Crystal record: NbWCoAl6 (P2)

This crystal was derived from TaWCoAl6 (P2; itself made from WAl2 by substitution) by replacing Ta by Nb.

The geometry is from r2SCAN (VASP, 450 eV cutoff) under symmetry constraints. Values from the machine-learned potential PET-OMat-S follow a separate relaxation.

Computing times, on virtual CPUs of a shared Intel Xeon server
Method | k-points | One run
r2SCAN (VASP) | 8×5×8 | not given
r2SCAN (GPAW) | 8×5×8 | 4.3 min on 8 CPUs
PET-OMat-S | n/a | under 1 s on 1 CPU
One run is the wall time to compute the 9-atom cell from scratch, at fixed geometry with those k-points, plus any analysis of its bands, orbitals and charges, which differs between methods.

A machine-learned potential finds that this structure, once disturbed, distorts and gains at least 30 meV per atom. The properties listed below are for a state with no moment on Co. The density of states is a broadened average over interpolated bands, and can be 20% or more from the value at the Fermi level itself.

The crystal is monoclinic (P2). Its primitive cell in POSCAR format:
NbWCoAl6
1.0
4.8376 0 0.009
0 6.693 0
-2.411 0 4.1367
Al Co Nb W
6 1 1 1
Direct
0.8478 0.5159 0.177
0.6466 0.8362 0.8276
0.1485 0.1482 0.3304
0.1522 0.5159 0.823
0.3534 0.8362 0.1724
0.8515 0.1482 0.6696
0 0.8343 0.5
0.5 0.4823 0.5
0.5 0.1829 0

Property | Method and value
Formation energy (eV/atom) | r2SCAN gives −0.147, PET-OMat-S gives −0.166
Volume per atom (Å³) | r2SCAN gives 14.90, PET-OMat-S gives 15.20
Density of states at E_F (states/eV per atom) | r2SCAN gives 0.47

It has no band gap in r2SCAN.

At 0 K, PET-OMat-S finds it unstable, with imaginary vibration at the zone centre (down to 83i cm⁻¹).